Li4CoAgIn2 (R3m)

The starting structure is that of Li2PdIn (F-43m), with Pd replaced by equal parts of Co and Ag in one ordered arrangement.

Method
PBEsol: plane-wave DFT (VASP), gave the structure
PET-OMat-S: machine-learned potential, relaxed for itself
r2SCAN: meta-GGA DFT (VASP), at the PBEsol geometry

Computing times, on virtual CPUs of a shared server
Method | k-points | One run
PBEsol (VASP) | 10×10×10 | 2.7 min on 12 CPUs
r2SCAN (VASP) | 10×10×10 | 19 min on 16 CPUs
PET-OMat-S | n/a | under 1 s on 1 CPU
One run is the wall time to compute the 8-atom cell from scratch, at fixed geometry with those k-points, plus any analysis of its bands, orbitals and charges, which differs between methods.

The density of states is a broadened average over interpolated bands, and can be 20% or more from the value at the Fermi level itself. The spins were started parallel, and another order may lie lower.

Structure
The crystal is trigonal (R3m). Its primitive cell in fractional coordinates:
a, b, c = 4.437, 4.437, 7.735 Å; α, β, γ = 106.67°, 106.67°, 60°
Li 0.2487 0.2487 0.746
Li 0.6275 0.6275 0.8825
Li 0.7505 0.7505 0.2515
Li 0.1221 0.1221 0.3663
Co 0.0012 0.0012 0.0036
Ag 0.4984 0.4984 0.4951
In 0.8838 0.8838 0.6514
In 0.3679 0.3679 0.1036

Stability
At 0 K, PET-OMat-S finds no imaginary vibration in a supercell of 64 atoms.

Properties
Property | PBEsol | PET-OMat-S | r2SCAN
Formation energy (eV/atom) | −0.158 | −0.161 | n/a
Spin moment per atom (μB) | 0.05 | n/a | 0.22
Volume per atom (Å³) | 15.55 | 16.32 | n/a
Bulk modulus (GPa) | n/a | 48 | n/a
Density of states at E_F (states/eV per atom) | 0.55 | n/a | 0.40

It has no band gap in PBEsol.